Relaxed structures: Rh3Co13

Biaxial strain was applied to Rh3Co13 in the (010) plane. Positive strain is tensile. Indices refer to the conventional cell of the ordered crystal (Cmm2). On the hexagonal axes of the simpler crystal in which Co and Rh aren't told apart, (010) is of the type {0001}. The atoms and the rest of the lattice relaxed, so that the only stress is the imposed one.

Rh3Co13 (Cmm2), -2% biaxial strain in the (010) plane, spin-polarized, relaxed in PBEsol (VASP):
{"group": "Cmm2", "cell": {"a": 4.959, "b": 8.162, "c": 8.5}, "sites": [["Co", "2a", 0, 0, 0.417], ["Co", "2a", 0, 0, 0.9078], ["Co", "2b", 0, 0.5, 0.4178], ["Co", "4c", 0.25, 0.25, 0.3437], ["Co", "4c", 0.25, 0.25, 0.823], ["Co", "4d", 0.246, 0, 0.6592], ["Co", "4d", 0.2484, 0.5, 0.1765], ["Co", "4e", 0, 0.2506, 0.5836], ["Rh", "2b", 0, 0.5, 0.911], ["Rh", "4e", 0, 0.2447, 0.0871]]}

Rh3Co13 (Cmm2), -1% biaxial strain in the (010) plane, spin-polarized, relaxed in PBEsol (VASP):
{"group": "Cmm2", "cell": {"a": 5.01, "b": 8.108, "c": 8.587}, "sites": [["Co", "2a", 0, 0, 0.4172], ["Co", "2a", 0, 0, 0.9071], ["Co", "2b", 0, 0.5, 0.418], ["Co", "4c", 0.25, 0.25, 0.3436], ["Co", "4c", 0.25, 0.25, 0.8229], ["Co", "4d", 0.2461, 0, 0.6592], ["Co", "4d", 0.2479, 0.5, 0.1771], ["Co", "4e", 0, 0.2506, 0.5835], ["Rh", "2b", 0, 0.5, 0.9106], ["Rh", "4e", 0, 0.2448, 0.0873]]}

Rh3Co13 (Cmm2), +1% biaxial strain in the (010) plane, spin-polarized, relaxed in PBEsol (VASP):
{"group": "Cmm2", "cell": {"a": 5.111, "b": 8.002, "c": 8.76}, "sites": [["Co", "2a", 0, 0, 0.4176], ["Co", "2a", 0, 0, 0.9054], ["Co", "2b", 0, 0.5, 0.4185], ["Co", "4c", 0.25, 0.25, 0.3435], ["Co", "4c", 0.25, 0.25, 0.8225], ["Co", "4d", 0.2463, 0, 0.6591], ["Co", "4d", 0.2465, 0.5, 0.1783], ["Co", "4e", 0, 0.2505, 0.5834], ["Rh", "2b", 0, 0.5, 0.9098], ["Rh", "4e", 0, 0.2446, 0.0876]]}

Rh3Co13 (Cmm2), +2% biaxial strain in the (010) plane, spin-polarized, relaxed in PBEsol (VASP):
{"group": "Cmm2", "cell": {"a": 5.161, "b": 7.949, "c": 8.847}, "sites": [["Co", "2a", 0, 0, 0.4178], ["Co", "2a", 0, 0, 0.9043], ["Co", "2b", 0, 0.5, 0.4187], ["Co", "4c", 0.25, 0.25, 0.3435], ["Co", "4c", 0.25, 0.25, 0.8222], ["Co", "4d", 0.2456, 0.5, 0.179], ["Co", "4d", 0.2464, 0, 0.6591], ["Co", "4e", 0, 0.2505, 0.5834], ["Rh", "2b", 0, 0.5, 0.9094], ["Rh", "4e", 0, 0.2443, 0.0877]]}

Rh3Co13 (Cmm2), +2% biaxial strain in the (010) plane, other dimensions held, spin-polarized, relaxed in PBEsol (VASP):
{"group": "Cmm2", "cell": {"a": 5.161, "b": 8.054, "c": 8.847}, "sites": [["Co", "2a", 0, 0, 0.4177], ["Co", "2a", 0, 0, 0.9052], ["Co", "2b", 0, 0.5, 0.4185], ["Co", "4c", 0.25, 0.25, 0.3432], ["Co", "4c", 0.25, 0.25, 0.8225], ["Co", "4d", 0.2463, 0, 0.6593], ["Co", "4d", 0.2466, 0.5, 0.1784], ["Co", "4e", 0, 0.2505, 0.5834], ["Rh", "2b", 0, 0.5, 0.9096], ["Rh", "4e", 0, 0.2448, 0.0877]]}
